Computed properties of Ca4Sb2N (I4/mmm)

The starting structure is a calculated one from the Alexandria database (agm001077337).

How was it computed?
We optimised the atoms and lattice with plane-wave r2SCAN in our DFT code, keeping the symmetry. For comparison we relaxed it with PBEsol (our DFT code) and the machine-learned potential PET-OMAD-S.

Computing times, on virtual CPUs of a shared AMD EPYC server
Method | k-points | One run
r2SCAN (our DFT code) | 8×8×8 | 65 s on 1 CPU
r2SCAN (VASP) | 8×8×8 | not given
PBEsol (our DFT code) | 8×8×8 | 48 s on 1 CPU
r2SCAN-L (VASP) | 8×8×8 | not given
TM (VASP) | 8×8×8 | not given
r2SCAN+SOC (our DFT code) | 8×8×8 | 1.8 min on 2 CPUs
HSE06 (our DFT code) | 8×8×8 | 40 s on 12 CPUs
PET-OMAD-S | n/a | under 1 s on 1 CPU
One run is the wall time to compute the 7-atom cell from scratch, at fixed geometry with those k-points, plus any analysis of its bands, orbitals and charges, which differs between methods.

The density of states is a broadened average over interpolated bands, and can be 20% or more from the value at the Fermi level itself.

What does the calculation predict?
Property | Method and value
Formation energy (eV/atom) | r2SCAN gives −1.184, PBEsol gives −1.050, PET-OMAD-S gives −1.049
Volume per atom (Å³) | r2SCAN gives 26.11, PBEsol gives 25.31, PET-OMAD-S gives 25.36
Bulk modulus (GPa) | PBEsol gives 51, PET-OMAD-S gives 48
Density of states at E_F (states/eV per atom) | r2SCAN gives 0.46, PBEsol gives 0.47
Shear modulus (GPa) | PBEsol gives 25, PET-OMAD-S gives 25
Debye temperature from elasticity (K) | PBEsol gives 286, PET-OMAD-S gives 287
Highest phonon at Γ (cm⁻¹) | PBEsol gives 392, PET-OMAD-S gives 374

It has no band gap in r2SCAN, and the states at the Fermi level are mainly Sb p and N p. It has none in HSE06 either.

What is known of its stability?
At 0 K, PBEsol finds no imaginary vibration at the zone centre.

Where are the atoms?
The crystal is tetragonal (I4/mmm). Its primitive cell in extended XYZ format, in Å:
7
Lattice="0 -4.7804 0 -4.7804 0 0 2.3902 -2.3902 -7.9965" pbc="T T T"
N 0 0 0
Ca 0 -2.39 0
Ca -2.39 0 0
Ca -2.39 -2.39 -5.474
Ca 0 -4.78 -2.523
Sb -2.39 -2.39 -2.253
Sb 0 -4.78 -5.743